Relaxed structures: AgSn2InTe4

One point defect at a time was put into AgSn2InTe4: Ag vacancy; Sn-on-Te antisite (next to 1 Ag, 2 In and 3 Sn); Ag interstitial. The perfect cell has 32 atoms. Its lattice was held, and the atoms relaxed.

A neutral Ag vacancy in AgSn2InTe4 (P2/m), 32-atom cell, relaxed in r2SCAN:
{"group": "C2/m", "cell": {"a": 17.422, "b": 8.786, "c": 12.324, "beta": 90.63}, "sites": [["Ag", "2b", 0, 0.5, 0], ["Ag", "4i", 0.25, 0, 0.5], ["In", "8j", 0.1247, 0.2474, 0.7509], ["Sn", "2c", 0, 0, 0.5], ["Sn", "2d", 0, 0.5, 0.5], ["Sn", "4i", 0.2468, 0.5, 0.0004], ["Sn", "8j", 0.1242, 0.247, 0.2478], ["Te", "4i", 0.0015, 0, 0.7548], ["Te", "4i", 0.0021, 0.5, 0.7539], ["Te", "4i", 0.2483, 0, 0.7451], ["Te", "4i", 0.2486, 0.5, 0.7459], ["Te", "8j", 0.1222, 0.2586, 0.9972], ["Te", "8j", 0.1299, 0.2505, 0.503]]}

A neutral Ag vacancy in AgSn2InTe4 (P2/m), 32-atom cell, relaxed in PBEsol:
{"group": "C2/m", "cell": {"a": 17.142, "b": 8.69, "c": 12.155, "beta": 90.56}, "sites": [["Ag", "2b", 0, 0.5, 0], ["Ag", "4i", 0.25, 0, 0.5], ["In", "8j", 0.1246, 0.2476, 0.7509], ["Sn", "2c", 0, 0, 0.5], ["Sn", "2d", 0, 0.5, 0.5], ["Sn", "4i", 0.2478, 0.5, 0.0002], ["Sn", "8j", 0.1244, 0.2475, 0.2483], ["Te", "4i", 0.0013, 0, 0.7572], ["Te", "4i", 0.0017, 0.5, 0.7562], ["Te", "4i", 0.2486, 0.5, 0.7432], ["Te", "4i", 0.2488, 0, 0.7427], ["Te", "8j", 0.1203, 0.2585, 0.9977], ["Te", "8j", 0.1319, 0.2505, 0.5023]]}

A neutral Sn-on-Te antisite (next to 1 Ag, 2 In and 3 Sn) in AgSn2InTe4 (P2/m), 32-atom cell, relaxed in r2SCAN:
32
Lattice="0 -8.7863 0 4.9928 -4.3932 7.1383 -10.02 0 7.1748" pbc="T T T"
Te -2.373 -4.393 1.858
In -1.236 -6.668 3.558
Sn -4.977 -4.393 3.608
In -1.236 -2.118 3.558
Sn 2.377 -8.786 3.658
Sn -0.187 -8.786 5.408
Te -3.681 -6.6 5.435
Te -0.037 -4.393 5.406
Te -3.681 -2.187 5.435
Sn 1.191 -10.938 7.065
Sn 1.191 -6.635 7.065
Ag -2.518 -8.786 7.165
Sn -6.258 -6.578 7.16
Ag -10 -4.393 7.179
Ag -2.506 -4.393 7.158
Sn -6.258 -2.208 7.16
Ag -10.007 0 7.166
Te 2.497 -4.393 8.821
Te -1.324 -10.968 8.902
Te -8.806 -6.597 8.901
Te -1.324 -6.605 8.902
Te -4.911 -4.393 8.919
Te -8.806 -2.189 8.901
Te -5.02 -8.786 8.984
In -3.772 -10.992 10.741
In -3.772 -6.581 10.741
Sn -7.505 -4.393 10.741
Sn -0.014 -4.393 10.711
Te -2.59 -8.786 12.523
Te -2.567 -4.393 12.546
Te -6.193 -10.974 12.58
Te -6.193 -6.599 12.58

A neutral Sn-on-Te antisite (next to 1 Ag, 2 In and 3 Sn) in AgSn2InTe4 (P2/m), 32-atom cell, relaxed in PBEsol:
32
Lattice="0 -8.6899 0 4.9168 -4.3449 7.0206 -9.8868 0 7.0699" pbc="T T T"
Te -2.336 -4.345 1.795
In -1.205 -6.589 3.504
Sn -4.915 -4.345 3.548
In -1.205 -2.101 3.504
Sn 2.314 -8.69 3.621
Te -7.472 -8.69 5.347
Te -0.069 -4.345 5.316
Sn -0.268 -8.69 5.388
Te -3.616 -6.518 5.375
Te -3.616 -2.171 5.375
Sn 1.192 -10.805 6.951
Sn 1.192 -6.575 6.951
Sn -6.169 -6.506 7.047
Ag -2.467 -4.345 7.042
Sn -6.169 -2.184 7.047
Ag -9.871 -8.69 7.061
Ag -2.552 -8.69 7.099
Ag -9.862 -4.345 7.072
Te -1.323 -10.86 8.73
Te -8.711 -6.522 8.731
Te -1.323 -6.52 8.73
Te 2.472 -4.345 8.661
Te -8.711 -2.168 8.731
Te -4.947 -8.69 8.833
Te -4.835 -4.345 8.763
Sn -0.016 -4.345 10.539
In -3.716 -10.871 10.566
In -3.716 -6.509 10.566
Sn -7.41 -4.345 10.575
Te -2.581 -8.69 12.342
Te -6.094 -10.86 12.415
Te -6.094 -6.52 12.415

A neutral Ag interstitial in AgSn2InTe4 (P2/m), 32-atom cell, relaxed in r2SCAN:
33
Lattice="0 -8.7863 0 4.9928 -4.3932 7.1383 -10.02 0 7.1748" pbc="T T T"
Te 1.084 -6.59 1.582
Te -2.463 -8.777 1.781
Te -2.463 -4.403 1.781
Te 1.154 -2.197 1.786
In -1.182 -6.59 3.534
In -1.341 -2.197 3.589
Sn 2.357 -9.03 3.676
Sn 2.357 -4.15 3.676
Te -3.662 -6.59 5.325
Te -0.111 -8.781 5.387
Te -0.111 -4.399 5.387
Te -3.717 -2.197 5.44
Te 3.942 -6.59 5.728
Sn -6.166 -6.59 6.993
Ag -2.522 -8.799 7.14
Sn 1.288 -6.59 7.127
Ag -2.522 -4.381 7.14
Sn -6.296 -2.197 7.138
Sn 1.204 -10.983 7.206
Ag -9.977 -8.754 7.188
Ag -9.977 -4.426 7.188
Te -4.917 -8.832 8.834
Te -1.332 -6.59 8.81
Te -4.917 -4.347 8.834
Te -1.325 -10.983 8.894
Ag -6.359 -6.59 10.14
In -3.789 -10.983 10.704
Sn -0.003 -8.788 10.688
In -3.52 -6.59 10.729
Sn -0.003 -4.392 10.688
Te -2.603 -8.803 12.491
Te -2.603 -4.377 12.491
Te -6.216 -10.983 12.585

A neutral Ag interstitial in AgSn2InTe4 (P2/m), 32-atom cell, relaxed in PBEsol:
33
Lattice="0 -8.6899 0 4.9168 -4.3449 7.0206 -9.8868 0 7.0699" pbc="T T T"
Te 1.059 -6.517 1.541
Te -2.408 -8.683 1.735
Te -2.408 -4.352 1.735
Te 1.106 -2.172 1.696
In -1.179 -6.517 3.486
In -1.315 -2.172 3.532
Sn 2.337 -8.931 3.614
Sn 2.337 -4.104 3.614
Te -0.126 -8.688 5.322
Te -3.578 -6.517 5.286
Te -0.126 -4.347 5.322
Te -3.657 -2.172 5.38
Te 3.882 -6.517 5.592
Sn -6.095 -6.517 6.89
Ag -2.49 -8.701 7.028
Sn 1.251 -6.517 7.013
Ag -2.49 -4.334 7.028
Sn -6.224 -2.172 7.037
Sn 1.186 -10.862 7.08
Ag -9.856 -8.674 7.086
Ag -9.856 -4.361 7.086
Te -1.345 -10.862 8.722
Te -4.838 -8.739 8.703
Te -1.324 -6.517 8.65
Te -4.838 -4.296 8.703
Ag -6.302 -6.517 9.912
Sn -0.017 -8.69 10.524
Sn -0.017 -4.345 10.524
In -3.741 -10.862 10.555
In -3.503 -6.517 10.569
Te -2.589 -8.7 12.329
Te -2.589 -4.335 12.329
Te -6.102 -10.862 12.451
